Relaxed structures: Ti4InAlC2

One point defect at a time was put into Ti4InAlC2: C vacancy; In vacancy. The perfect cell has 32 atoms. Its lattice was held, and the atoms relaxed.

A neutral C vacancy in Ti4InAlC2 (P-6m2), 32-atom cell, relaxed in LDA (Quantum ESPRESSO):
{"group": "P3m1", "cell": {"a": 6.1, "c": 13.682}, "sites": [["Al", "1c", "2/3", "1/3", 0.4992], ["Al", "3d", 0.1662, 0.3324, 0.5001], ["C", "1a", 0, 0, 0.2545], ["C", "3d", 0.5, 0, 0.2546], ["C", "3d", 0.5002, 0.0003, 0.7453], ["In", "1b", "1/3", "2/3", 0.0008], ["In", "3d", 0.3328, 0.1664, 0], ["Ti", "1b", "1/3", "2/3", 0.337], ["Ti", "1b", "1/3", "2/3", 0.6626], ["Ti", "1c", "2/3", "1/3", 0.1743], ["Ti", "1c", "2/3", "1/3", 0.8264], ["Ti", "3d", 0.1666, 0.3333, 0.1742], ["Ti", "3d", 0.1722, 0.3444, 0.8274], ["Ti", "3d", 0.333, 0.1665, 0.337], ["Ti", "3d", 0.3449, 0.1724, 0.6613]]}

A neutral In vacancy in Ti4InAlC2 (P-6m2), 32-atom cell, relaxed in LDA (Quantum ESPRESSO):
{"group": "P-6m2", "cell": {"a": 6.1, "c": 13.682}, "sites": [["Al", "1d", "1/3", "2/3", 0.5], ["Al", "3k", 0.3327, 0.1663, 0.5], ["C", "2i", "2/3", "1/3", 0.2541], ["C", "6n", 0.1664, 0.3328, 0.2527], ["In", "3j", 0.0002, 0.5001, 0], ["Ti", "2g", 0, 0, 0.3355], ["Ti", "2h", "1/3", "2/3", 0.1725], ["Ti", "6n", 0.0013, 0.5006, 0.336], ["Ti", "6n", 0.3377, 0.1689, 0.1734]]}
